Relaxed structures: SnCSi

One point defect at a time was put into SnCSi: Sn-on-Si antisite (3-fold site); C vacancy (next to 1 Si). The perfect cell has 24 atoms. Its lattice was held, and the atoms relaxed.

A neutral Sn-on-Si antisite (3-fold site) in SnCSi (P3m1), 24-atom cell, relaxed in PBEsol (VASP):
{"group": "P3m1", "cell": {"a": 7.281, "c": 8.998}, "sites": [["C", "1a", 0, 0, 0.4879], ["C", "1c", "2/3", "1/3", 0.1582], ["C", "3d", 0.1651, 0.3303, 0.1671], ["C", "3d", 0.5023, 0.0045, 0.479], ["Si", "1c", "2/3", "1/3", 0.9495], ["Si", "3d", 0.1587, 0.3175, 0.9586], ["Si", "3d", 0.3332, 0.1666, 0.8512], ["Sn", "1a", 0, 0, 0.2484], ["Sn", "1b", "1/3", "2/3", 0.5434], ["Sn", "1b", "1/3", "2/3", 0.8403], ["Sn", "3d", 0.3338, 0.1669, 0.5633], ["Sn", "3d", 0.5015, 0.003, 0.2383]]}

A neutral C vacancy (next to 1 Si) in SnCSi (P3m1), 24-atom cell, relaxed in PBEsol (VASP):
{"group": "P3m1", "cell": {"a": 7.281, "c": 8.998}, "sites": [["C", "1b", "1/3", "2/3", 0.4867], ["C", "3d", 0.0028, 0.5014, 0.1579], ["C", "3d", 0.3306, 0.1653, 0.4755], ["Si", "1a", 0, 0, 0.0109], ["Si", "1c", "2/3", "1/3", 0.8493], ["Si", "3d", 0.0029, 0.5015, 0.9479], ["Si", "3d", 0.1568, 0.3137, 0.8571], ["Sn", "1b", "1/3", "2/3", 0.2414], ["Sn", "1c", "2/3", "1/3", 0.5561], ["Sn", "3d", 0.1648, 0.3297, 0.5629], ["Sn", "3d", 0.3335, 0.1667, 0.23]]}
